Trigonal TlGa3Al2P6 from first principles

This crystal was built from InGa3Al2P6 (P3m1; itself made from AlP by substitution) by replacing In by Tl.

Method
Our DFT code relaxed the cell in r2SCAN, with our DFT code's soft PAW datasets, plane waves to 500 eV, Gaussian smearing of 0.02 eV. That geometry also served for the hybrid HSE06 (our DFT code). A copy was also relaxed with PBEsol (our DFT code).

Computing times, on virtual CPUs of a shared AMD EPYC server
Method | k-points | One run
r2SCAN (our DFT code) | 8×8×1 | 38 s on 1 CPU
PBEsol (our DFT code) | 8×8×1 | 19 s on 1 CPU
rSCAN (VASP) | 8×8×1 | not given
HSE06 (our DFT code) | 4×4×1 | 53 s on 1 CPU
DD-r2SCANH (our DFT code) | 4×4×1 | 59 s on 1 CPU
One run is the wall time to compute the 12-atom cell from scratch, at fixed geometry with those k-points, plus any analysis of its bands, orbitals and charges, which differs between methods. One run of DD-r2SCANH (our DFT code) leaves out the run for its permittivity.

Spin-orbit coupling is left out of the properties listed below, though the crystal holds Tl. The formation energy's elemental references include orthorhombic P.

Structure
The crystal is trigonal (P3m1). Its primitive cell in POSCAR format:
TlGa3Al2P6
1.0
3.9095 0 0
-1.9548 3.3857 0
0 0 19.4293
Al P Ga Tl
2 6 3 1
Direct
0.6667 0.3333 0.9913
0 0 0.829
0.6667 0.3333 0.1125
0 0 0.3026
0.6667 0.3333 0.4644
0 0 0.6266
0.6667 0.3333 0.789
0 0 0.9514
0.6667 0.3333 0.3422
0 0 0.5045
0.6667 0.3333 0.6668
0 0 0.1697

Properties
Property | Method and value
Band gap (eV) | r2SCAN gives 0.90, HSE06 gives 1.30, PBEsol gives 0.53
Formation energy (eV/atom) | r2SCAN gives −0.447, PBEsol gives −0.326
Volume per atom (Å³) | r2SCAN gives 21.43, PBEsol gives 21.26
Bulk modulus (GPa) | PBEsol gives 79
Harmonic-mean electron mass (m_e) | PBEsol gives 0.181
Harmonic-mean hole mass (m_e) | r2SCAN gives 0.33, PBEsol gives 0.29

In r2SCAN the valence edge is mainly P p. The tight-binding model GFN1-xTB disagrees on the volume per atom, giving 23.45 Å³. LMBJ in the program VASP has no result, as it failed a test of convergence.

Stability
At 0 K, r2SCAN finds no imaginary vibration at the zone centre.